Crystal record: Cu2AlSb (Pmn21)

This crystal was built from Ni2AlSb (Pmn21; itself made from NiSi by substitution) by replacing Ni by Cu.

We optimised the atoms and lattice with plane-wave PBE in VASP, keeping the symmetry. For comparison we relaxed it with the machine-learned potential MACE-MPA-0.

Computing times, on virtual CPUs of a shared server
Method | k-points | One run
PBE (VASP) | 9×7×7 | 3.2 min on 1 CPU
r2SCAN+rVV10 (VASP) | 9×7×7 | 6.1 min on 6 CPUs
MACE-MPA-0 | n/a | under 1 s on 1 CPU
One run is the wall time to compute the 8-atom cell from scratch, at fixed geometry with those k-points, plus any analysis of its bands, orbitals and charges, which differs between methods.

The cell's proportions changed by 24% as it relaxed. The density of states is a broadened average over interpolated bands, and can be 20% or more from the value at the Fermi level itself.

The crystal is orthorhombic (Pmn21). Its primitive cell in POSCAR format:
Cu2AlSb
1.0
4.1057 0 0
0 6.5367 0
0 0 5.0503
Al Cu Sb
2 4 2
Direct
0 0.9109 0.3672
0.5 0.0891 0.8672
0.5 0.1655 0.3602
0 0.2313 0.6424
0.5 0.7687 0.1424
0 0.8345 0.8602
0.5 0.6104 0.6302
0 0.3896 0.1302

Property | Method and value
Formation energy (eV/atom) | PBE gives −0.018, MACE-MPA-0 gives −0.018
Volume per atom (Å³) | PBE gives 16.94, MACE-MPA-0 gives 17.11
Density of states at E_F (states/eV per atom) | PBE gives 0.33

It has no band gap in PBE, and the states at the Fermi level are mainly Cu d and Sb p.

At 0 K, MACE-MPA-0 finds almost no stiffness against one strain.